Relaxed structures: N

In pure N, every N atom was replaced by P or As. Each began in the structure of N, and the atoms and the lattice relaxed within its symmetry.

N (P42/mnm), relaxed in r2SCAN+D3(BJ) (VASP) (doubtful):
{"group": "P4_2/mnm", "cell": {"a": 3.904, "c": 5.004}, "sites": [["N", "4f", 0.1002, 0.1002, 0]]}

N (P42/mnm), relaxed in rev-vdW-DF2 (VASP):
{"group": "P4_2/mnm", "cell": {"a": 3.949, "c": 5.231}, "sites": [["N", "4f", 0.0995, 0.0995, 0]]}

N (P42/mnm), relaxed in PBEsol+D3 (GPAW):
{"group": "P4_2/mnm", "cell": {"a": 3.866, "c": 5.15}, "sites": [["N", "4f", 0.1006, 0.1006, 0]]}

P (P42/mnm), unstable to distortion according to a learned potential, relaxed in rev-vdW-DF2 (VASP):
{"group": "P4_2/mnm", "cell": {"a": 3.533, "c": 5.767}, "sites": [["P", "4f", 0.2086, 0.2086, 0]]}

P (P42/mnm), unstable to distortion according to a learned potential, relaxed in PBEsol+D3 (GPAW):
{"group": "P4_2/mnm", "cell": {"a": 3.393, "c": 5.346}, "sites": [["P", "4f", 0.2219, 0.2219, 0]]}

As (P42/mnm), unstable to distortion according to a learned potential, relaxed in r2SCAN+D3(BJ) (VASP) (doubtful):
{"group": "P4_2/mnm", "cell": {"a": 3.867, "c": 6.027}, "sites": [["As", "4f", 0.2079, 0.2079, 0]]}

As (P42/mnm), unstable to distortion according to a learned potential, relaxed in rev-vdW-DF2 (VASP):
{"group": "P4_2/mnm", "cell": {"a": 3.893, "c": 5.917}, "sites": [["As", "4f", 0.2119, 0.2119, 0]]}

As (P42/mnm), unstable to distortion according to a learned potential, relaxed in PBEsol+D3 (GPAW):
{"group": "P4_2/mnm", "cell": {"a": 3.786, "c": 5.483}, "sites": [["As", "4f", 0.2246, 0.2246, 0]]}
